VNbSiN (R3m)

The starting structure is that of TaNbCN (R3m), with Ta replaced by V and C replaced by Si.

Structure relaxed by r2SCAN in the program VASP. Relaxed separately: PBEsol (VASP) and the machine-learned potential PET-OMat-S.

Computing times, on virtual CPUs of a shared server
Method | k-points | One run
r2SCAN (VASP) | 14×14×14 | not given
r2SCAN (GPAW) | 14×14×14 | 27 min on 8 CPUs
PBEsol (VASP) | 14×14×14 | not given
rSCAN (VASP) | 14×14×14 | not given
PET-OMat-S | n/a | under 1 s on 1 CPU
One run is the wall time to compute the 4-atom cell from scratch, at fixed geometry with those k-points, plus any analysis of its bands, orbitals and charges, which differs between methods.

A machine-learned potential finds that this structure, once disturbed, distorts and gains at least 12 meV per atom. The density of states is a broadened average over interpolated bands, and can be 20% or more from the value at the Fermi level itself. The Fermi velocity is from interpolated bands, which at times puts it 10 to 20% too low. The k-mesh alone can make changes of about 3% in the density of states, so its trend here is hardly resolved.

data_VNbSiN
_symmetry_space_group_name_H-M 'R3m'
_symmetry_Int_Tables_number 160
_cell_length_a 2.989
_cell_length_b 2.989
_cell_length_c 19.457
_cell_angle_alpha 90
_cell_angle_beta 90
_cell_angle_gamma 120
loop_
_atom_site_label
_atom_site_fract_x
_atom_site_fract_y
_atom_site_fract_z
N1 0 0 0.5084
Si1 0 0 0.9946
V1 0 0 0.224
Nb1 0 0 0.773

Property | r2SCAN | PBEsol | PET-OMat-S
Formation energy (eV/atom) | −0.695 | −0.791 | −0.630
Volume per atom (Å³) | 12.54 | 12.35 | 12.83
Density of states at E_F (states/eV per atom) | 0.90 | 0.90 | n/a
Mean Fermi velocity (10⁵ m/s) | 3.1 | 3.1 | n/a

It has no band gap in r2SCAN, and the states at the Fermi level are mainly V d and Nb d.

At 0 K, PET-OMat-S finds it unstable against strain.